Computed properties of AlVGe2 (P63mc)

This crystal was modelled from AlVC2 (P63mc; itself made from SiC by substitution) by replacing C by Ge.

Method
The geometry is from PBEsol (Quantum ESPRESSO, 80 Ry cutoff) under symmetry constraints. Single-point runs followed with r2SCAN (VASP). Values from the machine-learned potential MACE-MPA-0 and PBE (GPAW) follow a separate relaxation.

Computing times, on virtual CPUs of a shared server
Method | k-points | One run
PBEsol (Quantum ESPRESSO) | 12×12×4 | 4.5 min on 8 CPUs
PBE (GPAW) | 12×12×4 | not given
r2SCAN (VASP) | 12×12×4 | not given
MACE-MPA-0 | n/a | under 1 s on 1 CPU
One run is the wall time to compute the 8-atom cell from scratch, at fixed geometry with those k-points, plus any analysis of its bands, orbitals and charges, which differs between methods.

An atom moved by 0.8 Å as the cell relaxed, so its bonds may not be those that it was built with. A machine-learned potential finds that this structure, once disturbed, distorts and gains at least 222 meV per atom. The density of states is a broadened average over interpolated bands, and can be 20% or more from the value at the Fermi level itself. The orbitals' densities at the program's own Fermi level add up to more than the PBEsol density of states. Two such values in three are over 10% too low, and some by half.

Structure
data_AlVGe2
_symmetry_space_group_name_H-M 'P63mc'
_symmetry_Int_Tables_number 186
_cell_length_a 4.002
_cell_length_b 4.002
_cell_length_c 10.246
_cell_angle_alpha 90
_cell_angle_beta 90
_cell_angle_gamma 120
loop_
_atom_site_label
_atom_site_fract_x
_atom_site_fract_y
_atom_site_fract_z
Ge1 0.6667 0.3333 0.327
Ge2 0 0 0.4789
Al1 0.6667 0.3333 0.0912
V1 0 0 0.227

Stability
At 0 K, MACE-MPA-0 finds it unstable, with imaginary vibration in a supercell of 32 atoms (down to 30i cm⁻¹). In PBEsol it is unstable against its elements.

Properties
Property | PBEsol | MACE-MPA-0 | r2SCAN | PBE
Formation energy (eV/atom) | 0.156 | 0.151 | n/a | 0.168
Volume per atom (Å³) | 17.76 | 17.77 | n/a | 18.58
Bulk modulus (GPa) | n/a | 64 | n/a | n/a
Density of states at E_F (states/eV per atom) | 0.53 | n/a | 0.47 | 0.55

It has no band gap in PBEsol, and the states at the Fermi level are mainly V d.